Computed properties of MoCo2Pt (P4/mmm)

This crystal was derived from VCo2Pt (P4/mmm) by replacing V by Mo.

Method
Structure relaxed by r2SCAN in the program VASP. Also run on that structure: optB86b-vdW+SOC (VASP). Relaxed separately: PBEsol (VASP) and the machine-learned potential SevenNet-0.

Computing times, on virtual CPUs of a shared Intel Xeon server
Method | k-points | One run
r2SCAN (VASP) | 11×11×11 | not given
PBEsol (VASP) | 11×11×11 | not given
optB86b-vdW+SOC (VASP) | 11×11×11 | not given
r2SCAN-L (VASP) | 11×11×11 | not given
RPA@PBEsol (VASP) | n/a | not given
SevenNet-0 | n/a | under 1 s on 1 CPU
PBEsol+DMFT (w2dynamics) | 16×16×16 | 14 min on 8 CPUs
One run is the wall time to compute the 4-atom cell from scratch, at fixed geometry with those k-points, plus any analysis of its bands, orbitals and charges, which differs between methods. The RPA's time for a cell covers about twenty starts of its program, on the primitive cell and several k-meshes, which count as one run. DMFT's k-points and times are for primitive cells, which can have fewer atoms, and one run covers its bands and all the iterations of its loop.

r2SCAN tends to overstate a metal's moments. The Fermi velocity is from interpolated bands, which at times puts it 10 to 20% too low. The density of states is a broadened average over interpolated bands, and can be 20% or more from the value at the Fermi level itself. The spins were started parallel, and another order may lie lower.

Structure
The crystal is tetragonal (P4/mmm). Its primitive cell in POSCAR format:
MoCo2Pt
1.0
3.7947 0 0
0 3.7947 0
0 0 3.5911
Mo Co Pt
1 2 1
Direct
0 0 0
0 0.5 0.5
0.5 0 0.5
0.5 0.5 0

Stability
At 0 K, PBEsol finds it unstable, with imaginary vibration at the zone centre (down to 30i cm⁻¹). The RPA's numerical error is about 5 meV per atom in a crystal with a clear gap and 15 in one without (40 in a magnetic metal), or at times three times that, so it doesn't resolve smaller differences. Its formation energies count from magnetic elements whose own energies can be 0.1 to 0.2 eV per atom off. In RPA@PBEsol (VASP), at the r2SCAN geometry and so with some strain energy, this crystal's formation energy from the elements is −0.023 eV/atom.

Properties
Property | r2SCAN | PBEsol | optB86b-vdW+SOC | SevenNet-0
Formation energy (eV/atom) | 0.017 | −0.095 | n/a | −0.164
Spin moment per atom (μB) | 0.61 | 0.05 | 0.10 | n/a
Volume per atom (Å³) | 12.93 | 12.45 | n/a | 12.92
Bulk modulus (GPa) | 230 | 292 | n/a | 235
Density of states at E_F (states/eV per atom) | 0.88 | 1.25 | 1.31 | n/a
Shear modulus (GPa) | 113 | 142 | n/a | 60
Debye temperature from elasticity (K) | 415 | 462 | n/a | 307
Highest phonon at Γ (cm⁻¹) | n/a | 221 | n/a | 193
Mean Fermi velocity (10⁵ m/s) | 3.2 | 2.1 | n/a | n/a

It has no band gap in r2SCAN, and the states at the Fermi level are mainly Co d and Mo d. Dynamical mean-field theory (PBEsol+DMFT in w2dynamics; U = 7.3 eV and J = 0.88 eV on Co d; U = 3.2 eV and J = 0.53 eV on Mo d) describes the paramagnet at 600 K. Such results depend on U and J. The paramagnet is a Fermi liquid. It has a mass enhancement of 1.5 and no large unscreened d moment.